Relaxed structures: VReSe4

Hydrostatic pressure was applied to VReSe4. The atoms and the lattice relaxed at each pressure.

VReSe4 (P-6m2), at 1.5 GPa, spin-polarized, relaxed in rev-vdW-DF2 (VASP):
{"group": "P-6m2", "cell": {"a": 3.298, "c": 12.155}, "sites": [["Re", "1d", "1/3", "2/3", 0.5], ["Se", "2h", "1/3", "2/3", 0.1297], ["Se", "2i", "2/3", "1/3", 0.3634], ["V", "1e", "2/3", "1/3", 0]]}

VReSe4 (P-6m2), at 3 GPa, spin-polarized, relaxed in rev-vdW-DF2 (VASP):
{"group": "P-6m2", "cell": {"a": 3.265, "c": 12.05}, "sites": [["Re", "1d", "1/3", "2/3", 0.5], ["Se", "2h", "1/3", "2/3", 0.1312], ["Se", "2i", "2/3", "1/3", 0.3604], ["V", "1e", "2/3", "1/3", 0]]}

VReSe4 (P-6m2), at 4.5 GPa, spin-polarized, relaxed in rev-vdW-DF2 (VASP):
{"group": "P-6m2", "cell": {"a": 3.243, "c": 11.964}, "sites": [["Re", "1d", "1/3", "2/3", 0.5], ["Se", "2h", "1/3", "2/3", 0.1323], ["Se", "2i", "2/3", "1/3", 0.3585], ["V", "1e", "2/3", "1/3", 0]]}

VReSe4 (P-6m2), at 6 GPa, spin-polarized, relaxed in rev-vdW-DF2 (VASP):
{"group": "P-6m2", "cell": {"a": 3.225, "c": 11.888}, "sites": [["Re", "1d", "1/3", "2/3", 0.5], ["Se", "2h", "1/3", "2/3", 0.1332], ["Se", "2i", "2/3", "1/3", 0.3569], ["V", "1e", "2/3", "1/3", 0]]}
